Computed properties of Sr2IrGe (R3m)

The starting structure is a calculated one from the Alexandria database (agm003628726).

How was it computed?
Structure relaxed by r2SCAN in our DFT code. Relaxed separately: the hybrid HSE06 (our DFT code), PBEsol (our DFT code) and the machine-learned potential MACE-MPA-0.

Computing times, on virtual CPUs of a shared AMD EPYC server
Method | k-points | One run
r2SCAN (our DFT code) | 9×9×9 | 54 s on 1 CPU
PBEsol (our DFT code) | 9×9×9 | 40 s on 1 CPU
r2SCAN (our DFT code, second run) | 9×9×9 | 40 s on 1 CPU
TM (VASP) | 9×9×9 | not given
HSE06 (our DFT code) | 7×7×7 | 67 s on 4 CPUs
MACE-MPA-0 | n/a | under 1 s on 1 CPU
One run is the wall time to compute the 4-atom cell from scratch, at fixed geometry with those k-points, plus any analysis of its bands, orbitals and charges, which differs between methods.

HSE06 tends to make a metal's bands too wide and its moments too large, so a GGA is often nearer to measurement. The density of states is a broadened average over interpolated bands, and can be 20% or more from the value at the Fermi level itself.

What does the calculation predict?
Property | Method and value
Formation energy (eV/atom) | r2SCAN gives −0.551, HSE06 gives −0.512, PBEsol gives −0.475, MACE-MPA-0 gives −0.485
Volume per atom (Å³) | r2SCAN gives 33.13, HSE06 gives 33.40, PBEsol gives 32.13, MACE-MPA-0 gives 32.79
Bulk modulus (GPa) | r2SCAN gives 29, HSE06 gives 26, PBEsol gives 29, MACE-MPA-0 gives 29
Density of states at E_F (states/eV per atom) | r2SCAN gives 0.81, HSE06 gives 0.60, PBEsol gives 0.86
Shear modulus (GPa) | r2SCAN gives 10, HSE06 gives 10, PBEsol gives 10, MACE-MPA-0 gives 11
Highest phonon at Γ (cm⁻¹) | HSE06 gives 213, PBEsol gives 225, MACE-MPA-0 gives 172

It has no band gap in r2SCAN. It has none in HSE06 either.

What is known of its stability?
At 0 K, PBEsol finds no imaginary vibration at the zone centre.

Where are the atoms?
data_Sr2IrGe
_symmetry_space_group_name_H-M 'R3m'
_symmetry_Int_Tables_number 160
_cell_length_a 4.293
_cell_length_b 4.293
_cell_length_c 24.909
_cell_angle_alpha 90
_cell_angle_beta 90
_cell_angle_gamma 120
loop_
_atom_site_label
_atom_site_fract_x
_atom_site_fract_y
_atom_site_fract_z
Ge1 0 0 0.2495
Sr1 0 0 0.9988
Sr2 0 0 0.8336
Ir1 0 0 0.5829